Relaxed structures: Pb4C3Ge

Biaxial strain was applied to Pb4C3Ge in the (010) plane. Positive strain is tensile. Indices refer to the conventional cell of the ordered crystal (Amm2). On the cubic axes of the simpler crystal in which C and Ge aren't told apart, (010) is of the type {110}. The atoms and the rest of the lattice relaxed, so that the only stress is the imposed one.

Pb4C3Ge (Amm2), relaxed in BLYP (VASP):
{"group": "Amm2", "cell": {"a": 4.024, "b": 8.32, "c": 11.841}, "sites": [["C", "2b", 0.5, 0, 0.5024], ["C", "4d", 0, 0.2462, 0.7492], ["Ge", "2b", 0.5, 0, 0.0059], ["Pb", "2a", 0, 0, 0.3767], ["Pb", "2a", 0, 0, 0.8509], ["Pb", "4e", 0.5, 0.2272, 0.6329]]}

Pb4C3Ge (Amm2), relaxed in rev-vdW-DF2 (CP2K):
{"group": "Amm2", "cell": {"a": 3.93, "b": 8.116, "c": 11.543}, "sites": [["C", "2b", 0.5, 0, 0.5018], ["C", "4d", 0, 0.2471, 0.7494], ["Ge", "2b", 0.5, 0, 0.0061], ["Pb", "2a", 0, 0, 0.3759], ["Pb", "2a", 0, 0, 0.8521], ["Pb", "4e", 0.5, 0.2281, 0.6327]]}

Pb4C3Ge (Amm2), -1% biaxial strain in the (010) plane, relaxed in r2SCAN (VASP):
{"group": "Amm2", "cell": {"a": 3.835, "b": 8.043, "c": 11.235}, "sites": [["C", "2b", 0.5, 0, 0.5013], ["C", "4d", 0, 0.2459, 0.7499], ["Ge", "2b", 0.5, 0, 0.008], ["Pb", "2a", 0, 0, 0.3745], ["Pb", "2a", 0, 0, 0.8523], ["Pb", "4e", 0.5, 0.227, 0.6321]]}

Pb4C3Ge (Amm2), -1% biaxial strain in the (010) plane, relaxed in PBEsol (GPAW):
{"group": "Amm2", "cell": {"a": 3.791, "b": 7.998, "c": 11.158}, "sites": [["C", "2b", 0.5, 0, 0.501], ["C", "4d", 0, 0.2467, 0.7501], ["Ge", "2b", 0.5, 0, 0.0093], ["Pb", "2a", 0, 0, 0.3739], ["Pb", "2a", 0, 0, 0.8513], ["Pb", "4e", 0.5, 0.2258, 0.6321]]}

Pb4C3Ge (Amm2), -1% biaxial strain in the (010) plane, relaxed in BLYP (VASP):
{"group": "Amm2", "cell": {"a": 3.983, "b": 8.377, "c": 11.723}, "sites": [["C", "2b", 0.5, 0, 0.5018], ["C", "4d", 0, 0.2455, 0.7495], ["Ge", "2b", 0.5, 0, 0.0081], ["Pb", "2a", 0, 0, 0.3755], ["Pb", "2a", 0, 0, 0.8509], ["Pb", "4e", 0.5, 0.2263, 0.6323]]}

Pb4C3Ge (Amm2), -1% biaxial strain in the (010) plane, relaxed in rev-vdW-DF2 (CP2K):
{"group": "Amm2", "cell": {"a": 3.891, "b": 8.176, "c": 11.428}, "sites": [["C", "2b", 0.5, 0, 0.5009], ["C", "4d", 0, 0.246, 0.7498], ["Ge", "2b", 0.5, 0, 0.0088], ["Pb", "2a", 0, 0, 0.3743], ["Pb", "2a", 0, 0, 0.8523], ["Pb", "4e", 0.5, 0.2267, 0.632]]}

Pb4C3Ge (Amm2), -2% biaxial strain in the (010) plane, relaxed in r2SCAN (VASP):
{"group": "Amm2", "cell": {"a": 3.796, "b": 8.11, "c": 11.122}, "sites": [["C", "2b", 0.5, 0, 0.5005], ["C", "4d", 0, 0.2447, 0.7504], ["Ge", "2b", 0.5, 0, 0.011], ["Pb", "2a", 0, 0, 0.3726], ["Pb", "2a", 0, 0, 0.8525], ["Pb", "4e", 0.5, 0.2255, 0.6313]]}

Pb4C3Ge (Amm2), -2% biaxial strain in the (010) plane, relaxed in PBEsol (GPAW):
{"group": "Amm2", "cell": {"a": 3.753, "b": 8.073, "c": 11.045}, "sites": [["C", "2b", 0.5, 0, 0.4999], ["C", "4d", 0, 0.2453, 0.7507], ["Ge", "2b", 0.5, 0, 0.0129], ["Pb", "2a", 0, 0, 0.3716], ["Pb", "2a", 0, 0, 0.8516], ["Pb", "4e", 0.5, 0.2238, 0.6313]]}

Pb4C3Ge (Amm2), -2% biaxial strain in the (010) plane, relaxed in BLYP (VASP):
{"group": "Amm2", "cell": {"a": 3.943, "b": 8.44, "c": 11.604}, "sites": [["C", "2b", 0.5, 0, 0.501], ["C", "4d", 0, 0.2445, 0.75], ["Ge", "2b", 0.5, 0, 0.0107], ["Pb", "2a", 0, 0, 0.3741], ["Pb", "2a", 0, 0, 0.8509], ["Pb", "4e", 0.5, 0.2251, 0.6316]]}

Pb4C3Ge (Amm2), -2% biaxial strain in the (010) plane, relaxed in rev-vdW-DF2 (CP2K):
{"group": "Amm2", "cell": {"a": 3.851, "b": 8.245, "c": 11.312}, "sites": [["C", "2b", 0.5, 0, 0.4999], ["C", "4d", 0, 0.2447, 0.7502], ["Ge", "2b", 0.5, 0, 0.012], ["Pb", "2a", 0, 0, 0.3723], ["Pb", "2a", 0, 0, 0.8527], ["Pb", "4e", 0.5, 0.2249, 0.6313]]}

Pb4C3Ge (Amm2), -3% biaxial strain in the (010) plane, relaxed in r2SCAN (VASP):
{"group": "Amm2", "cell": {"a": 3.757, "b": 8.188, "c": 11.008}, "sites": [["C", "2b", 0.5, 0, 0.4994], ["C", "4d", 0, 0.2432, 0.751], ["Ge", "2b", 0.5, 0, 0.0147], ["Pb", "2a", 0, 0, 0.3702], ["Pb", "2a", 0, 0, 0.8528], ["Pb", "4e", 0.5, 0.2236, 0.6305]]}

Pb4C3Ge (Amm2), -3% biaxial strain in the (010) plane, relaxed in PBEsol (GPAW):
{"group": "Amm2", "cell": {"a": 3.715, "b": 8.16, "c": 10.932}, "sites": [["C", "2b", 0.5, 0, 0.4982], ["C", "4d", 0, 0.2432, 0.7513], ["Ge", "2b", 0.5, 0, 0.0177], ["Pb", "2a", 0, 0, 0.3685], ["Pb", "2a", 0, 0, 0.8523], ["Pb", "4e", 0.5, 0.2211, 0.6303]]}

Pb4C3Ge (Amm2), -3% biaxial strain in the (010) plane, relaxed in BLYP (VASP):
{"group": "Amm2", "cell": {"a": 3.903, "b": 8.511, "c": 11.486}, "sites": [["C", "2b", 0.5, 0, 0.5001], ["C", "4d", 0, 0.2434, 0.7505], ["Ge", "2b", 0.5, 0, 0.0137], ["Pb", "2a", 0, 0, 0.3723], ["Pb", "2a", 0, 0, 0.8509], ["Pb", "4e", 0.5, 0.2236, 0.6309]]}

Pb4C3Ge (Amm2), -3% biaxial strain in the (010) plane, relaxed in rev-vdW-DF2 (CP2K):
{"group": "Amm2", "cell": {"a": 3.812, "b": 8.326, "c": 11.197}, "sites": [["C", "2b", 0.5, 0, 0.4984], ["C", "4d", 0, 0.2428, 0.7508], ["Ge", "2b", 0.5, 0, 0.0162], ["Pb", "2a", 0, 0, 0.3697], ["Pb", "2a", 0, 0, 0.8532], ["Pb", "4e", 0.5, 0.2227, 0.6305]]}

Pb4C3Ge (Amm2), -3% biaxial strain in the (010) plane, other dimensions held, relaxed in r2SCAN (VASP):
{"group": "Amm2", "cell": {"a": 3.757, "b": 7.984, "c": 11.008}, "sites": [["C", "2b", 0.5, 0, 0.4998], ["C", "4d", 0, 0.2461, 0.7507], ["Ge", "2b", 0.5, 0, 0.011], ["Pb", "2a", 0, 0, 0.372], ["Pb", "2a", 0, 0, 0.853], ["Pb", "4e", 0.5, 0.2255, 0.6314]]}

Pb4C3Ge (Amm2), -3% biaxial strain in the (010) plane, other dimensions held, relaxed in PBEsol (GPAW):
{"group": "Amm2", "cell": {"a": 3.715, "b": 7.934, "c": 10.932}, "sites": [["C", "2b", 0.5, 0, 0.4992], ["C", "4d", 0, 0.2469, 0.751], ["Ge", "2b", 0.5, 0, 0.0126], ["Pb", "2a", 0, 0, 0.3712], ["Pb", "2a", 0, 0, 0.8522], ["Pb", "4e", 0.5, 0.224, 0.6314]]}

Pb4C3Ge (Amm2), -3% biaxial strain in the (010) plane, other dimensions held, relaxed in BLYP (VASP):
{"group": "Amm2", "cell": {"a": 3.903, "b": 8.321, "c": 11.486}, "sites": [["C", "2b", 0.5, 0, 0.5006], ["C", "4d", 0, 0.246, 0.7503], ["Ge", "2b", 0.5, 0, 0.0106], ["Pb", "2a", 0, 0, 0.3735], ["Pb", "2a", 0, 0, 0.8514], ["Pb", "4e", 0.5, 0.2254, 0.6316]]}

Pb4C3Ge (Amm2), -3% biaxial strain in the (010) plane, other dimensions held, relaxed in rev-vdW-DF2 (CP2K):
{"group": "Amm2", "cell": {"a": 3.812, "b": 8.116, "c": 11.197}, "sites": [["C", "2b", 0.5, 0, 0.4994], ["C", "4d", 0, 0.2461, 0.7505], ["Ge", "2b", 0.5, 0, 0.0117], ["Pb", "2a", 0, 0, 0.372], ["Pb", "2a", 0, 0, 0.8532], ["Pb", "4e", 0.5, 0.2253, 0.6314]]}
